Computed properties of BAl6Sb3As4 (C2/m)

This crystal was derived from GaAl6P3As4 (C2/m; itself made from AlAs by substitution) by replacing P by Sb, then replacing Ga by B.

The geometry is from r2SCAN (500 eV cutoff) under symmetry constraints. Values from the hybrid HSE06 and PBEsol follow a separate relaxation.

Computing times, on virtual CPUs of a shared AMD EPYC server
Method | k-points | One run
r2SCAN | 9×9×3 | 2.6 min on 1 CPU
PBEsol | 9×9×3 | 1.7 min on 1 CPU
HSE06 | 9×9×3 | 85 s on 12 CPUs
One run is the wall time to compute the 14-atom cell from scratch, at fixed geometry with those k-points, plus any analysis of its bands, orbitals and charges, which differs between methods.

A machine-learned potential finds that this structure, once disturbed, distorts and gains at least 127 meV per atom. HSE06 tends to make a metal's bands too wide and its moments too large, so a GGA is often nearer to measurement. The density of states is a broadened average over interpolated bands, and can be 20% or more from the value at the Fermi level itself.

The crystal is monoclinic (C2/m). Its primitive cell in POSCAR format:
BAl6Sb3As4
1.0
6.3292 -1.8442 0.0949
6.3292 1.8442 0.0949
-0.9854 0 11.8032
Al Sb B As
6 3 1 4
Direct
0.5435 0.5435 0.7477
0.148 0.148 0.0948
0.7265 0.7265 0.3754
0.2735 0.2735 0.6246
0.852 0.852 0.9052
0.4565 0.4565 0.2523
0.1883 0.1883 0.859
0.8117 0.8117 0.141
0.5 0.5 0
0 0 0.5
0.6223 0.6223 0.5576
0.3777 0.3777 0.4424
0.9087 0.9087 0.7034
0.0913 0.0913 0.2966

Property | Method and value
Formation energy (eV/atom) | r2SCAN gives 0.138, HSE06 gives 0.124, PBEsol gives 0.116
Volume per atom (Å³) | r2SCAN gives 19.71, HSE06 gives 19.53, PBEsol gives 19.24
Density of states within 0.4 eV of E_F (states/eV per atom) | r2SCAN gives 0.34, HSE06 gives 0.29, PBEsol gives 0.38
Highest phonon at Γ (cm⁻¹) | r2SCAN gives 293, PBEsol gives 281

It has no band gap in r2SCAN. It has none in HSE06 either.

At 0 K, r2SCAN finds it unstable, with imaginary vibration at the zone centre (down to 288i cm⁻¹). In r2SCAN it is unstable against its elements.